Relaxed structures: LiCo2GaO4

Biaxial strain was applied to LiCo2GaO4 in the (001) plane. Positive strain is tensile. Indices refer to the conventional cell of the ordered crystal (C2/m). The atoms and the rest of the lattice relaxed, so that the only stress is the imposed one.

LiCo2GaO4 (C2/m), +1% biaxial strain in the (001) plane, relaxed in PBEsol:
{"group": "C2/m", "cell": {"a": 11.106, "b": 2.855, "c": 5.022, "beta": 106.68}, "sites": [["Co", "4i", 0.2471, 0, 0.2523], ["Ga", "2a", 0, 0, 0], ["Li", "2d", 0, 0.5, 0.5], ["O", "4i", 0.1568, 0.5, 0.3714], ["O", "4i", 0.159, 0, 0.8421]]}

LiCo2GaO4 (C2/m), +2% biaxial strain in the (001) plane, relaxed in PBEsol:
{"group": "C2/m", "cell": {"a": 11.216, "b": 2.883, "c": 4.986, "beta": 106.97}, "sites": [["Co", "4i", 0.2476, 0, 0.2517], ["Ga", "2a", 0, 0, 0], ["Li", "2d", 0, 0.5, 0.5], ["O", "4i", 0.158, 0.5, 0.3684], ["O", "4i", 0.1597, 0, 0.8414]]}

LiCo2GaO4 (C2/m), +3% biaxial strain in the (001) plane, relaxed in PBEsol:
{"group": "C2/m", "cell": {"a": 11.326, "b": 2.911, "c": 4.957, "beta": 108.02}, "sites": [["Co", "4i", 0.248, 0, 0.2513], ["Ga", "2a", 0, 0, 0], ["Li", "2d", 0, 0.5, 0.5], ["O", "4i", 0.1587, 0.5, 0.3624], ["O", "4i", 0.1595, 0, 0.8372]]}

LiCo2GaO4 (C2/m), +3% biaxial strain in the (001) plane, other dimensions held, relaxed in PBEsol:
{"group": "C2/m", "cell": {"a": 11.325, "b": 2.911, "c": 5.07, "beta": 107.06}, "sites": [["Co", "4i", 0.2476, 0, 0.2521], ["Ga", "2a", 0, 0, 0], ["Li", "2d", 0, 0.5, 0.5], ["O", "4i", 0.1599, 0.5, 0.3701], ["O", "4i", 0.1617, 0, 0.8438]]}
